Relaxed structures: W2GeSiO8

Shear strain was applied to W2GeSiO8 between [001] and [100]. The strain is the decrease of the right angle between them, in hundredths of a radian. Indices refer to the conventional cell of the ordered crystal (Pmmm). Only the atoms relaxed in the strained cells.

W2GeSiO8 (Pmmm), +2.25% shear strain between [001] and [100], relaxed in PBE (GPAW):
{"group": "P2/m", "cell": {"a": 2.783, "b": 6.64, "c": 6.732, "beta": 91.29}, "sites": [["Ge", "1e", 0.5, 0.5, 0], ["O", "2j", 0.5, 0.2161, 0], ["O", "2l", 0.5, 0.3213, 0.5], ["O", "2m", 0.0088, 0, 0.717], ["O", "2n", 0.0019, 0.5, 0.2012], ["Si", "1f", 0, 0.5, 0.5], ["W", "1a", 0, 0, 0], ["W", "1g", 0.5, 0, 0.5]]}

W2GeSiO8 (Pmmm), +4.5% shear strain between [001] and [100], relaxed in PBE (GPAW):
{"group": "P2/m", "cell": {"a": 2.784, "b": 6.64, "c": 6.734, "beta": 92.58}, "sites": [["Ge", "1e", 0.5, 0.5, 0], ["O", "2j", 0.5, 0.2162, 0], ["O", "2l", 0.5, 0.3212, 0.5], ["O", "2m", 0.0176, 0, 0.7171], ["O", "2n", 0.0037, 0.5, 0.2016], ["Si", "1f", 0, 0.5, 0.5], ["W", "1a", 0, 0, 0], ["W", "1g", 0.5, 0, 0.5]]}

W2GeSiO8 (Pmmm), +6.75% shear strain between [001] and [100], relaxed in PBE (GPAW):
{"group": "P2/m", "cell": {"a": 2.785, "b": 6.64, "c": 6.736, "beta": 93.87}, "sites": [["Ge", "1e", 0.5, 0.5, 0], ["O", "2j", 0.5, 0.2162, 0], ["O", "2l", 0.5, 0.321, 0.5], ["O", "2m", 0.0263, 0, 0.7172], ["O", "2n", 0.0055, 0.5, 0.2021], ["Si", "1f", 0, 0.5, 0.5], ["W", "1a", 0, 0, 0], ["W", "1g", 0.5, 0, 0.5]]}
